Crystal record: RePd4Zn (P4/mmm)

This crystal was derived from MoPd4Zn (P4/mmm) by replacing Mo by Cr, then replacing Cr by Re.

Method
Structure relaxed by r2SCAN in our DFT code. Also run on that structure: PBEsol+SOC (VASP). Relaxed separately: the hybrid HSE06 (our DFT code) and PBEsol (our DFT code).

Computing times, on virtual CPUs of a shared AMD EPYC server
Method | k-points | One run
r2SCAN (our DFT code) | 8×8×3 | 66 s on 1 CPU
PBEsol (our DFT code) | 8×8×3 | 35 s on 1 CPU
PBEsol+SOC (VASP) | 8×8×3 | not given
OFR2 (VASP) | 8×8×3 | not given
r2SCAN+rVV10 (our DFT code) | 8×8×3 | 38 s on 1 CPU
HISS (our DFT code) | 8×8×3 | 56 s on 8 CPUs
HSE06 (our DFT code) | 8×8×3 | 59 s on 8 CPUs
One run is the wall time to compute the 12-atom cell from scratch, at fixed geometry with those k-points, plus any analysis of its bands, orbitals and charges, which differs between methods.

HSE06 tends to make a metal's bands too wide and its moments too large, so a GGA is often nearer to measurement. The density of states is a broadened average over interpolated bands, and can be 20% or more from the value at the Fermi level itself.

Structure
data_RePd4Zn
_symmetry_space_group_name_H-M 'P4/mmm'
_symmetry_Int_Tables_number 123
_cell_length_a 2.768
_cell_length_b 2.768
_cell_length_c 11.266
_cell_angle_alpha 90
_cell_angle_beta 90
_cell_angle_gamma 90
loop_
_atom_site_label
_atom_site_fract_x
_atom_site_fract_y
_atom_site_fract_z
Zn1 0.5 0.5 0.5
Re1 0 0 0
Pd1 0 0 0.347
Pd2 0.5 0.5 0.1658

Stability
At 0 K, PBEsol finds it unstable, with imaginary vibration at the zone centre (down to 54i cm⁻¹).

Properties
Property | r2SCAN | HSE06 | PBEsol | PBEsol+SOC
Formation energy (eV/atom) | −0.198 | −0.266 | −0.210 | n/a
Volume per atom (Å³) | 14.39 | 14.37 | 14.13 | n/a
Bulk modulus (GPa) | 206 | 200 | 220 | n/a
Density of states within 0.4 eV of E_F (states/eV per atom) | 0.53 | 0.39 | 0.56 | 0.58
Shear modulus (GPa) | 84 | 84 | 92 | n/a
Debye temperature from elasticity (K) | 349 | 348 | 362 | n/a

It has no band gap in r2SCAN, and the states at the Fermi level are mainly Pd d and Re d. It has none in HISS or HSE06 either.